Relaxed structures: Si3N4

In Si3N4 at 15 GPa, every Si atom was replaced by Ge or Sn. Each began in the structure of Si3N4, and the atoms and the lattice relaxed at 15 GPa within its symmetry.

Si3N4 (I-43d), at 15 GPa, relaxed in rSCAN (VASP):
{"group": "I-43d", "cell": {"a": 6.327}, "sites": [["N", "16c", 0.0293, 0.4707, 0.5293], ["Si", "12a", 0, 0.25, 0.375]]}

Ge3N4 (I-43d), at 15 GPa, relaxed in r2SCAN (VASP):
{"group": "I-43d", "cell": {"a": 6.661}, "sites": [["Ge", "12a", 0, 0.25, 0.375], ["N", "16c", 0.0203, 0.4797, 0.5203]]}

Ge3N4 (I-43d), at 15 GPa, relaxed in PBEsol (VASP):
{"group": "I-43d", "cell": {"a": 6.642}, "sites": [["Ge", "12a", 0, 0.25, 0.375], ["N", "16c", 0.0166, 0.4834, 0.5166]]}

Ge3N4 (I-43d), at 15 GPa, relaxed in rSCAN (VASP):
{"group": "I-43d", "cell": {"a": 6.654}, "sites": [["Ge", "12a", 0, 0.25, 0.375], ["N", "16c", 0.0209, 0.4791, 0.5209]]}

Sn3N4 (I-43d), at 15 GPa, relaxed in r2SCAN (VASP):
{"group": "I-43d", "cell": {"a": 7.037}, "sites": [["N", "16c", 0.0207, 0.0207, 0.0207], ["Sn", "12a", 0, 0.25, 0.375]]}

Sn3N4 (I-43d), at 15 GPa, relaxed in PBEsol (VASP):
{"group": "I-43d", "cell": {"a": 6.932}, "sites": [["N", "16c", 0.0307, 0.0307, 0.0307], ["Sn", "12a", 0, 0.25, 0.375]]}

Sn3N4 (I-43d), at 15 GPa, relaxed in rSCAN (VASP):
{"group": "I-43d", "cell": {"a": 7.038}, "sites": [["N", "16c", 0.0198, 0.0198, 0.0198], ["Sn", "12a", 0, 0.25, 0.375]]}
